Trigonal Zr2GeO6 from first principles

Zr2GeO6 was built from Zr2TiO6 (P-3m1; itself made from ZrO2 by substitution) by replacing Ti by Ge.

GPAW relaxed the cell in PBE, with GPAW's PBE PAW data sets, plane waves to 800 eV, Gaussian smearing of 0.1 eV. A copy was also relaxed with the machine-learned potential SevenNet-0.

Computing times, on virtual CPUs of a shared server
Method | k-points | One run
PBE (GPAW) | 10×10×4 | 2.7 min on 6 CPUs
SevenNet-0 | n/a | under 1 s on 1 CPU
One run is the wall time to compute the 9-atom cell from scratch, at fixed geometry with those k-points, plus any analysis of its bands, orbitals and charges, which differs between methods.

A machine-learned potential finds that this structure, once disturbed, distorts and gains at least 218 meV per atom.

data_Zr2GeO6
_symmetry_space_group_name_H-M 'P-3m1'
_symmetry_Int_Tables_number 164
_cell_length_a 3.555
_cell_length_b 3.555
_cell_length_c 8.666
_cell_angle_alpha 90
_cell_angle_beta 90
_cell_angle_gamma 120
loop_
_atom_site_label
_atom_site_fract_x
_atom_site_fract_y
_atom_site_fract_z
O1 0.6667 0.3333 0.4116
O2 0 0 0.2328
O3 0.3333 0.6667 0.0719
Ge1 0 0 0
Zr1 0.3333 0.6667 0.3235

Zr has 8 O at 2.18 to 2.30 Å; Ge has 8 O at 2.02 to 2.14 Å.

At 0 K, SevenNet-0 finds it unstable, with imaginary vibration at the zone centre (down to 167i cm⁻¹).

Property | Method and value
Band gap (eV) | PBE gives 2.02
Formation energy (eV/atom) | PBE gives −2.544, SevenNet-0 gives −2.541
Volume per atom (Å³) | PBE gives 10.54, SevenNet-0 gives 10.75
Bulk modulus (GPa) | SevenNet-0 gives 203

In PBE the gap is indirect; the valence edge is mainly O p; the conduction edge is mainly Zr d, Ge s and O p. The force field rigid-ion Morse disagrees on the bulk modulus, giving 290 GPa.